Trigonal CoPtAl2 from first principles

CoPtAl2 was built from CoCuAl2 (P3m1; itself made from Cu by substitution) by replacing Cu by Pt.

Structure relaxed by PBEsol in the program VASP. Relaxed separately: the machine-learned potential MACE-MPA-0.

Computing times, on virtual CPUs of a shared server
Method | k-points | One run
PBEsol (VASP) | 12×12×1 | 2.9 min on 6 CPUs
MACE-MPA-0 | n/a | 1.1 s on 1 CPU
One run is the wall time to compute the 12-atom cell from scratch, at fixed geometry with those k-points, plus any analysis of its bands, orbitals and charges, which differs between methods.

The density of states is a broadened average over interpolated bands, and can be 20% or more from the value at the Fermi level itself. The spins were started parallel, and another order may lie lower.

The crystal is trigonal, P3m1 (No. 156), with a = 2.802 Å, c = 24.557 Å. Its sites are Al 1a (0, 0, 0.9963), 1b (1/3, 2/3, 0.0900), 1c (2/3, 1/3, 0.2359), 1a (0, 0, 0.3293), 1c (2/3, 1/3, 0.5866), 1a (0, 0, 0.6813); Co 1a (0, 0, 0.1630), 1b (1/3, 2/3, 0.7569), 1a (0, 0, 0.8291); Pt 1b (1/3, 2/3, 0.4087), 1a (0, 0, 0.5073), 1c (2/3, 1/3, 0.9155).

Property | PBEsol | MACE-MPA-0
Formation energy (eV/atom) | −0.255 | −0.292
Spin moment per atom (μB) | 0.30 | n/a
Volume per atom (Å³) | 13.92 | 14.26
Bulk modulus (GPa) | n/a | 150
Density of states within 0.4 eV of E_F (states/eV per atom) | 0.66 | n/a

It has no band gap in PBEsol, and the states at the Fermi level are mainly Co d and Pt d. In Quantum ESPRESSO, PBEsol converged to another spin state.

At 0 K, MACE-MPA-0 finds no imaginary vibration in a supercell of 48 atoms.